Relaxed structures: PbGeCSi

Hydrostatic pressure was applied to PbGeCSi. The atoms and the lattice relaxed at each pressure.

PbGeCSi (R3m), unstable to distortion according to a learned potential, relaxed in PBEsol (Quantum ESPRESSO):
{"group": "R3m", "cell": {"a": 3.134, "c": 25.06}, "sites": [["C", "3a", 0, 0, 0.988], ["Ge", "3a", 0, 0, 0.5358], ["Pb", "3a", 0, 0, 0.0893], ["Si", "3a", 0, 0, 0.6369]]}

PbGeCSi (R3m), at 4 GPa, relaxed in PBEsol (Quantum ESPRESSO):
{"group": "R3m", "cell": {"a": 3.1, "c": 24.593}, "sites": [["C", "3a", 0, 0, 0.0115], ["Ge", "3a", 0, 0, 0.4648], ["Pb", "3a", 0, 0, 0.9102], ["Si", "3a", 0, 0, 0.3634]]}

PbGeCSi (R3m), at 8 GPa, relaxed in PBEsol (Quantum ESPRESSO):
{"group": "R3m", "cell": {"a": 3.07, "c": 24.235}, "sites": [["C", "3a", 0, 0, 0.9889], ["Ge", "3a", 0, 0, 0.5347], ["Pb", "3a", 0, 0, 0.0901], ["Si", "3a", 0, 0, 0.6363]]}

PbGeCSi (R3m), at 16 GPa, relaxed in PBEsol (Quantum ESPRESSO):
{"group": "R3m", "cell": {"a": 3.019, "c": 23.679}, "sites": [["C", "3a", 0, 0, 0.0104], ["Ge", "3a", 0, 0, 0.4659], ["Pb", "3a", 0, 0, 0.9095], ["Si", "3a", 0, 0, 0.3642]]}
